Relaxed structures from a DFT study of N on Se's site in ZnSe (F-43m)

They can include metastable forms and reference structures, such as a clean host or a free molecule. Learned potentials proposed many of the starting structures, and made any amorphous part.

A periodic cell (NSe26Zn27, net moment 1 μB), relaxed in DD-RSH-CAM:
54
Lattice="-8.4998 0 8.4998 0 8.4998 8.4998 -8.4998 8.4998 0" pbc="T T T"
Zn -8.509 5.704 2.835
Zn -11.298 8.502 2.837
Se -4.25 4.247 4.246
Se -7.048 7.126 4.192
Se -9.866 9.949 4.193
Zn -8.509 8.504 5.625
Zn -8.509 2.842 5.704
Zn -11.332 5.672 5.662
Zn -5.691 5.672 5.665
Zn -14.158 8.503 5.698
Zn -11.335 11.322 5.661
Se -7.043 4.18 7.139
Se -9.91 7.074 7.085
Se -4.251 7.076 7.077
Se -12.802 9.949 7.131
Se -7.083 9.91 7.065
Se -9.917 12.745 7.078
Zn -11.292 2.843 8.487
Zn -8.503 5.633 8.493
Zn -14.16 5.704 8.487
Zn -11.369 8.504 8.487
Zn -5.67 8.51 8.497
Zn -8.498 11.338 8.496
Zn -11.339 14.171 8.514
Zn -16.729 8.773 8.767
Zn -14.452 11.06 8.775
Se -12.803 7.127 9.948
Se -7.082 7.067 9.913
N -15.585 9.907 9.91
Se -9.929 9.91 9.912
Se -4.237 9.909 9.914
Se -12.809 12.679 9.868
Se -7.083 12.754 9.912
Se -9.866 15.625 9.874
Se -9.857 4.18 9.953
Zn -14.448 8.778 11.047
Zn -16.721 11.061 11.044
Zn -11.331 5.673 11.306
Zn -8.497 8.51 11.326
Zn -11.377 11.343 11.336
Zn -5.669 11.337 11.327
Zn -14.163 14.132 11.33
Se -9.917 7.076 12.745
Se -12.809 9.858 12.684
Se -15.625 12.681 12.686
Se -9.914 12.733 12.744
Se -12.755 15.573 12.741
Se -7.082 9.909 12.759
Zn -14.158 11.343 14.117
Zn -11.335 8.526 14.16
Zn -16.98 14.172 14.156
Se -9.858 9.86 15.637
Se -12.751 12.734 15.58
Se -15.62 15.625 15.629
